Relaxed structures: In3Ga2As5

Films of In3Ga2As5 with (010) faces were cut to different thicknesses. Each has the bulk's composition, and bare surfaces. Indices refer to the conventional cell of the ordered crystal (Cm). On the cubic axes of the simpler crystal in which Ga and In aren't told apart, (010) is of the type {110}. The in-plane lattice was held at the bulk's, and all atoms relaxed.

The (010) surface of In3Ga2As5 (Cm), 4.2 Å film, relaxed in PBE (Quantum ESPRESSO):
20
Lattice="12.765 -0.0003 0 -2.8802 10.0153 0 0 0 15.1247" pbc="T T F"
As 5.097 4.904 5.998
As 3.659 0.755 6.197
As 6.518 9.002 6.201
As 10.897 3.103 6.386
As -0.421 6.902 6.403
In 5.447 2.511 7.085
In 6.826 6.539 7.158
Ga 1.201 8.581 7.261
In 11.114 0.638 7.372
Ga -0.195 4.637 7.387
Ga 4.748 9.645 7.738
In 3.292 5.646 7.753
Ga 9.023 3.573 7.864
In 1.884 1.532 7.967
In 10.39 7.518 8.039
As 7.401 1.894 8.722
As 3.075 8.11 8.739
As 1.576 3.994 8.924
As 8.601 5.762 8.927
As -2.726 9.912 9.127

The (010) surface of In3Ga2As5 (Cm), 6.4 Å film, relaxed in PBE (Quantum ESPRESSO):
30
Lattice="12.765 -0.0003 0 -2.8802 10.0153 0 0 0 17.2494" pbc="T T F"
As 3.557 0.804 6.213
As 4.842 4.958 6.165
As 10.595 3.244 6.347
As -0.558 6.971 6.252
As 6.131 9.091 6.312
In 11.055 0.675 6.848
In 5.517 2.488 6.831
In 6.814 6.579 6.826
Ga -0.218 4.634 6.967
Ga 1.232 8.534 6.951
In 2.4 1.339 8.625
As 7.436 1.926 8.625
Ga 9.489 3.467 8.625
As 1.511 3.93 8.625
In 3.752 5.434 8.625
As 8.674 5.86 8.625
In -1.849 7.368 8.625
As 3.019 8.053 8.625
Ga 5.158 9.479 8.625
As -2.737 9.915 8.625
Ga -0.218 4.634 10.283
Ga 1.232 8.534 10.299
In 11.055 0.675 10.401
In 5.517 2.488 10.419
In 6.814 6.579 10.423
As 10.595 3.244 10.902
As 6.131 9.091 10.937
As 3.557 0.804 11.036
As -0.558 6.971 10.998
As 4.842 4.958 11.084

The (010) surface of In3Ga2As5 (Cm), 8.5 Å film, relaxed in PBE (Quantum ESPRESSO):
40
Lattice="12.765 -0.0003 0 -2.8802 10.0153 0 0 0 19.3741" pbc="T T F"
As 4.851 4.961 6.12
As 3.57 0.81 6.172
As -0.524 6.964 6.228
As 10.595 3.236 6.339
As 6.124 9.081 6.304
In 5.461 2.512 6.939
In 10.989 0.688 6.987
In 6.76 6.587 6.953
Ga -0.273 4.653 7.078
Ga 1.181 8.571 7.054
In 2.265 1.42 8.441
In 3.608 5.499 8.442
Ga 9.382 3.477 8.517
In -1.948 7.404 8.461
Ga 5.039 9.495 8.516
As 7.374 1.935 8.678
As 1.42 3.972 8.727
As 8.632 5.864 8.678
As 2.929 8.097 8.731
As -2.793 9.93 8.682
As 10.752 3.089 10.643
As 6.362 8.979 10.647
As 3.689 0.857 10.696
As 5.03 4.922 10.692
As -0.449 6.943 10.696
In 11.431 0.491 10.932
In 5.875 2.397 10.913
Ga 0.096 4.488 10.858
In 7.208 6.428 10.933
Ga 1.559 8.485 10.857
Ga 9.003 3.563 12.32
Ga 4.669 9.66 12.296
In 1.818 1.58 12.421
In 3.167 5.696 12.387
In 10.404 7.52 12.435
As 2.772 8.244 13.035
As 7.299 1.956 13.146
As 1.182 4.073 13.07
As 8.512 5.817 13.202
As 9.793 9.969 13.254
